Pd2Co3Si10 (R-3m)

Pd2Co3Si10 was derived from Ru2Co3Si10 (R-3m; itself made from CoSi2 by substitution) by replacing Ru by Pd.

How was it computed?
Structure relaxed by PBEsol in a DFT program. Relaxed separately: the machine-learned potential PET-OMat-S and r2SCAN.

Computing times, on virtual CPUs of a shared Intel Xeon (Granite Rapids) server
Method | k-points | One run
PBEsol | 10×10×10 | 3.2 min on 2 CPUs
r2SCAN | 10×10×10 | 3 min on 2 CPUs
PET-OMat-S | n/a | under 1 s on 1 CPU
One run is the wall time to compute the 15-atom cell from scratch, at fixed geometry with those k-points, plus any analysis of its bands, orbitals and charges, which differs between methods.

The density of states is a broadened average over interpolated bands, and can be 20% or more from the value at the Fermi level itself. The properties listed below are for a state with no moment on Co.

Where are the atoms?
The crystal is trigonal, R-3m (No. 166, hexagonal axes), with a = 3.824 Å, c = 48.693 Å. Its sites are Si 6c (0, 0, 0.0467), 6c (0, 0, 0.3483), 6c (0, 0, 0.4417), 6c (0, 0, 0.2563), 6c (0, 0, 0.1516); Co 3a (0, 0, 0), 6c (0, 0, 0.3961); Pd 6c (0, 0, 0.2028).

What does the calculation predict?
Method | Formation energy (eV/atom) | Volume per atom (Å³) | Bulk modulus (GPa) | Density of states within 0.4 eV of E_F (states/eV per atom)
PBEsol | −0.465 | 13.70 | n/a | 0.25
PET-OMat-S | −0.356 | 14.12 | 136 | n/a
r2SCAN | −0.313 | 13.75 | n/a | 0.23

It has no band gap in PBEsol, and the states at the Fermi level are mainly Si p and Co d.

What is known of its stability?
At 0 K, PET-OMat-S finds no imaginary vibration at the zone centre.